Relaxed structures: AuAl

The crystal structure of AuAl was changed from Cmmm to CsCl type or CuPt type. The composition was held, and the atoms and the lattice relaxed within each structure's symmetry.

AuAl (Cmmm), unstable to distortion according to a learned potential, relaxed in LDA (our DFT code):
{"group": "Cmmm", "cell": {"a": 4.459, "b": 5.195, "c": 2.787}, "sites": [["Al", "2c", 0, 0.5, 0.5], ["Au", "2a", 0, 0, 0]]}

AuAl (Cmmm), unstable to distortion according to a learned potential, relaxed in r2SCAN+D3(BJ) (VASP):
{"group": "Cmmm", "cell": {"a": 4.478, "b": 5.235, "c": 2.801}, "sites": [["Al", "2c", 0, 0.5, 0.5], ["Au", "2a", 0, 0, 0]]}

AuAl (Pm-3m), unstable to distortion according to a learned potential, relaxed in r2SCAN (our DFT code):
{"group": "Pm-3m", "cell": {"a": 3.182}, "sites": [["Al", "1a", 0, 0, 0], ["Au", "1b", 0.5, 0.5, 0.5]]}

AuAl (Pm-3m), unstable to distortion according to a learned potential, relaxed in PBEsol (Quantum ESPRESSO):
{"group": "Pm-3m", "cell": {"a": 3.174}, "sites": [["Al", "1a", 0, 0, 0], ["Au", "1b", 0.5, 0.5, 0.5]]}

AuAl (Pm-3m), unstable to distortion according to a learned potential, relaxed in LDA (our DFT code):
{"group": "Pm-3m", "cell": {"a": 3.15}, "sites": [["Al", "1a", 0, 0, 0], ["Au", "1b", 0.5, 0.5, 0.5]]}

AuAl (Pm-3m), unstable to distortion according to a learned potential, relaxed in r2SCAN+D3(BJ) (VASP):
{"group": "Pm-3m", "cell": {"a": 3.161}, "sites": [["Al", "1a", 0, 0, 0], ["Au", "1b", 0.5, 0.5, 0.5]]}

AuAl (R-3m), relaxed in r2SCAN (our DFT code):
{"group": "R-3m", "cell": {"a": 3.098, "c": 12.122}, "sites": [["Al", "3a", 0, 0, 0], ["Au", "3b", 0, 0, 0.5]]}

AuAl (R-3m), relaxed in PBEsol (Quantum ESPRESSO):
{"group": "R-3m", "cell": {"a": 3.074, "c": 12.122}, "sites": [["Al", "3a", 0, 0, 0], ["Au", "3b", 0, 0, 0.5]]}

AuAl (R-3m), relaxed in LDA (our DFT code):
{"group": "R-3m", "cell": {"a": 3.077, "c": 11.882}, "sites": [["Al", "3a", 0, 0, 0], ["Au", "3b", 0, 0, 0.5]]}

AuAl (R-3m), relaxed in r2SCAN+D3(BJ) (VASP):
{"group": "R-3m", "cell": {"a": 3.064, "c": 12.122}, "sites": [["Al", "3a", 0, 0, 0], ["Au", "3b", 0, 0, 0.5]]}
